Computed properties of Mg2AlInP2O10 (P21)

Mg2AlInP2O10 was built from MgAlPO5 (P21/c) by replacing 50% of the Al by In in an ordered pattern.

The geometry is from PBEsol (our DFT code, 420 eV cutoff) under symmetry constraints. Single-point runs followed with the hybrid HSE06@PBE (GPAW). Values from the machine-learned potential MACE-MPA-0 follow a separate relaxation.

Computing times, on virtual CPUs of a shared Intel Xeon (Granite Rapids) server
Method | k-points | One run
PBEsol (our DFT code) | 3×2×4 | 5.6 min on 1 CPU
r2SCAN (our DFT code) | 3×2×4 | 2.1 min on 1 CPU
HSE06@PBE (GPAW) | 2×1×2 | not given
MACE-MPA-0 | n/a | under 1 s on 1 CPU
One run is the wall time to compute the 32-atom cell from scratch, at fixed geometry with those k-points, plus any analysis of its bands, orbitals and charges, which differs between methods.

The formation energy's elemental references include orthorhombic P.

The crystal is monoclinic, P21 (No. 4), with a = 5.604 Å, b = 10.648 Å, c = 7.201 Å, β = 98.5°. Its sites are O 2a (0.445, 0.4509, 0.118), 2a (0.946, 0.0444, 0.078), 2a (0.313, 0.1811, 0.066), 2a (0.799, 0.3070, 0.088), 2a (0.348, 0.9891, 0.276), 2a (0.874, 0.4981, 0.282), 2a (0.017, 0.3097, 0.739), 2a (0.447, 0.7152, 0.266), 2a (0.632, 0.3246, 0.399), 2a (0.109, 0.1796, 0.353); Mg 2a (0.130, 0.3606, 0.006), 2a (0.360, 0.6382, 0.016); Al 2a (0.285, 0.8348, 0.353); In 2a (0.208, 0.1748, 0.635); P 2a (0.684, 0.3948, 0.221), 2a (0.178, 0.0970, 0.194).

Property | PBEsol | HSE06@PBE | MACE-MPA-0
Band gap (eV) | 3.82 | 5.69 | n/a
Formation energy (eV/atom) | −2.489 | n/a | −2.612
Volume per atom (Å³) | 13.28 | n/a | 13.70
Bulk modulus (GPa) | n/a | n/a | 63

In PBEsol the gap is nearly direct; the valence edge is mainly O p.

At 0 K, PBEsol finds no imaginary vibration at the zone centre.